Relaxed structures: Sb2S3

In Sb2S3, one Sb atom in 16 (3-fold site) was replaced by Ti, Sn or Bi. All runs used one cell of 40 atoms, in which the atoms and the lattice relaxed.

Ti substituting for Sb (3-fold site) in Sb2S3 (Pnma), 1 in 16, spin-polarized, relaxed in PBE+D3(BJ) (VASP):
40
Lattice="0 -7.686 0 11.0915 0 -0.0274 -0.026 3.843 10.6583" pbc="T T T"
Sb 3.796 -4.805 0.359
Sb 3.796 -0.959 0.359
S 9.833 -4.872 0.638
S 9.833 -0.892 0.638
S 6.086 -4.813 1.389
S 6.086 -0.952 1.389
Sb 10.96 -2.882 1.782
Ti 10.986 -6.725 1.885
S 3.134 -6.725 2.09
S 3.172 -2.882 2.082
S 8.777 0.961 3.039
S 8.741 -2.882 3.116
Sb 5.338 -2.882 3.499
Sb 5.337 0.961 3.512
S 0.529 -4.999 3.724
S 0.529 -0.766 3.724
S 4.142 -4.802 4.732
S 4.142 -0.962 4.732
Sb 9.334 -4.849 4.789
Sb 9.334 -0.915 4.789
Sb 1.671 0.961 5.719
Sb 1.745 -2.882 5.777
S 6.961 -2.882 5.937
S 6.942 0.961 5.926
S 10.482 -2.882 6.524
S 10.471 0.961 6.647
Sb 5.752 -4.798 7.172
Sb 5.752 -0.966 7.172
S 2.309 -4.745 7.449
S 2.309 -1.019 7.449
S 7.906 -0.957 8.601
S 7.906 2.879 8.601
Sb 0.059 -0.982 8.911
Sb 0.059 2.903 8.911
S 4.987 -2.882 9.298
S 4.99 0.961 9.302
S 1.358 0.961 9.957
S 1.192 -2.882 10.315
Sb 7.287 0.961 10.335
Sb 7.283 -2.882 10.351

Sn substituting for Sb (3-fold site) in Sb2S3 (Pnma), 1 in 16, spin-polarized, relaxed in PBE+D3(BJ) (VASP):
40
Lattice="0 -7.689 0 11.144 0 -0.0082 -0.0082 3.8445 10.8526" pbc="T T T"
Sb 3.842 -4.801 0.384
Sb 3.842 -0.965 0.384
S 9.756 -4.767 0.593
S 9.756 -1 0.593
S 6.134 -4.81 1.401
S 6.134 -0.956 1.401
Sb 10.919 -2.883 1.8
Sn 10.95 -6.728 1.875
S 3.199 -6.728 2.128
S 3.213 -2.883 2.121
S 8.789 -2.883 3.289
S 8.739 0.961 3.307
Sb 5.352 -2.883 3.558
Sb 5.358 0.961 3.552
S 0.562 -4.842 4.009
S 0.562 -0.925 4.009
S 4.184 -4.803 4.808
S 4.184 -0.964 4.808
Sb 9.398 -4.817 5.004
Sb 9.398 -0.949 5.004
Sb 1.737 -2.883 5.819
Sb 1.707 0.961 5.764
S 6.966 -2.883 6.071
S 6.956 0.961 6.074
S 10.583 -2.883 6.789
S 10.576 0.961 6.8
Sb 5.788 -4.806 7.322
Sb 5.788 -0.961 7.322
S 2.358 -4.795 7.536
S 2.358 -0.972 7.536
S 7.926 -0.959 8.757
S 7.926 2.882 8.757
Sb 0.202 -0.961 8.953
Sb 0.202 2.883 8.953
S 5.002 -2.883 9.484
S 5 0.961 9.485
S 1.369 -2.883 10.247
S 1.397 0.961 10.197
Sb 7.291 -2.883 10.501
Sb 7.312 0.961 10.497

Bi substituting for Sb (3-fold site) in Sb2S3 (Pnma), 1 in 16, relaxed in PBE+D3(BJ) (VASP):
40
Lattice="0 -7.7004 0 11.1428 0 -0.0128 -0.0125 3.8502 10.9308" pbc="T T T"
Sb 3.853 -4.805 0.362
Sb 3.853 -0.97 0.362
S 9.746 -4.767 0.594
S 9.746 -1.008 0.594
S 6.138 -4.817 1.383
S 6.138 -0.958 1.383
Sb 10.897 -2.888 1.831
Bi 11.048 -6.738 1.9
S 3.211 -6.738 2.106
S 3.216 -2.888 2.105
S 8.787 -2.888 3.332
S 8.765 0.963 3.352
Sb 5.336 -2.888 3.558
Sb 5.34 0.963 3.587
S 0.565 -4.819 4.099
S 0.565 -0.956 4.099
S 4.17 -4.809 4.817
S 4.17 -0.966 4.817
Sb 9.399 -4.819 5.064
Sb 9.399 -0.956 5.064
Sb 1.706 0.963 5.84
Sb 1.736 -2.888 5.898
S 6.946 -2.888 6.104
S 6.935 0.963 6.102
S 10.574 -2.888 6.85
S 10.565 0.963 6.854
Sb 5.783 -4.809 7.363
Sb 5.783 -0.967 7.363
S 2.351 -4.814 7.599
S 2.351 -0.961 7.599
S 7.908 -0.961 8.805
S 7.908 2.886 8.805
Sb 0.2 -0.955 9.024
Sb 0.2 2.88 9.024
S 4.994 -2.888 9.539
S 4.986 0.963 9.536
S 1.389 -2.888 10.266
S 1.386 0.963 10.275
Sb 7.284 0.963 10.55
Sb 7.28 -2.888 10.556

Bi substituting for Sb (3-fold site) in Sb2S3 (Pnma), 1 in 16, relaxed in r2SCAN+D3(BJ) (VASP):
40
Lattice="0 -7.6941 0 11.4235 0 -0.0164 -0.0161 3.8471 11.1476" pbc="T T T"
Sb 4.02 -4.802 0.366
Sb 4.02 -0.968 0.366
S 10.009 -4.76 0.623
S 10.009 -1.01 0.623
S 6.275 -4.816 1.366
S 6.275 -0.954 1.366
Sb 11.096 -2.885 1.849
Bi 11.253 -6.732 1.941
S 3.351 -6.732 2.115
S 3.368 -2.885 2.109
S 9.091 -2.885 3.425
S 9.054 0.962 3.447
Sb 5.384 -2.885 3.632
Sb 5.377 0.962 3.646
S 0.566 -4.838 4.212
S 0.566 -0.932 4.212
S 4.28 -4.804 4.888
S 4.28 -0.967 4.888
Sb 9.709 -4.818 5.152
Sb 9.709 -0.952 5.152
Sb 1.662 0.962 5.934
Sb 1.723 -2.885 6.053
S 7.111 -2.885 6.248
S 7.097 0.962 6.239
S 10.857 -2.885 6.94
S 10.846 0.962 6.951
Sb 6.011 -4.807 7.501
Sb 6.011 -0.964 7.501
S 2.339 -4.801 7.726
S 2.339 -0.97 7.726
S 8.034 -0.958 9.013
S 8.034 2.882 9.013
Sb 0.28 -0.957 9.21
Sb 0.28 2.88 9.21
S 5.131 -2.885 9.769
S 5.121 0.962 9.769
S 1.41 0.962 10.447
S 1.391 -2.885 10.476
Sb 7.395 0.962 10.748
Sb 7.385 -2.885 10.771
